Computed properties of Mo2Ru4IrAl (R-3m)

This crystal was derived from Mo2Ru4CuAl (R-3m; itself made from NbRu2Al by substitution) by replacing Cu by Ir.

The geometry is from r2SCAN (500 eV cutoff) under symmetry constraints. Values from the hybrid HSE06, PBEsol and the machine-learned potential MACE-MPA-0 follow a separate relaxation.

Computing times, on virtual CPUs of a shared AMD EPYC server
Method | k-points | One run
r2SCAN | 10×10×10 | 1.7 min on 1 CPU
PBEsol | 10×10×10 | 65 s on 1 CPU
r2SCAN+SOC | 10×10×10 | 2.1 min on 2 CPUs
HSE06 | 8×8×8 | 44 s on 8 CPUs
MACE-MPA-0 | n/a | under 1 s on 1 CPU
One run is the wall time to compute the 8-atom cell from scratch, at fixed geometry with those k-points, plus any analysis of its bands, orbitals and charges, which differs between methods.

A machine-learned potential finds that this structure, once disturbed, distorts and gains at least 94 meV per atom. HSE06 tends to make a metal's bands too wide and its moments too large, so a GGA is often nearer to measurement. The density of states is a broadened average over interpolated bands, and can be 20% or more from the value at the Fermi level itself.

Formation energy (eV/atom): r2SCAN gives −0.165, HSE06 gives −0.247, PBEsol gives −0.120, MACE-MPA-0 gives −0.122
Volume per atom (Å³): r2SCAN gives 14.25, HSE06 gives 14.01, PBEsol gives 14.08, MACE-MPA-0 gives 14.63
Bulk modulus (GPa): PBEsol gives 282, MACE-MPA-0 gives 318
Density of states at E_F (states/eV per atom): r2SCAN gives 0.26, HSE06 gives 0.14, PBEsol gives 0.29
Shear modulus (GPa): PBEsol gives 135, MACE-MPA-0 gives 112
Debye temperature from elasticity (K): PBEsol gives 461, MACE-MPA-0 gives 426
Highest phonon at Γ (cm⁻¹): PBEsol gives 467, MACE-MPA-0 gives 420

It has no band gap in r2SCAN. It has none in HSE06 either.

At 0 K, PBEsol finds no imaginary vibration at the zone centre.

The crystal is trigonal (R-3m). Its primitive cell in POSCAR format:
Mo2Ru4IrAl
1.0
-4.298 0 0
2.149 -3.7221 0
2.149 1.2407 7.1253
Al Ir Mo Ru
1 1 2 4
Direct
0 0 0
0 0.5 0.5
0.5253 0.7626 0.2879
0.4747 0.2374 0.7121
0.7491 0.3746 0.1237
0.2233 0.1116 0.3349
0.7767 0.8884 0.6651
0.2509 0.6254 0.8763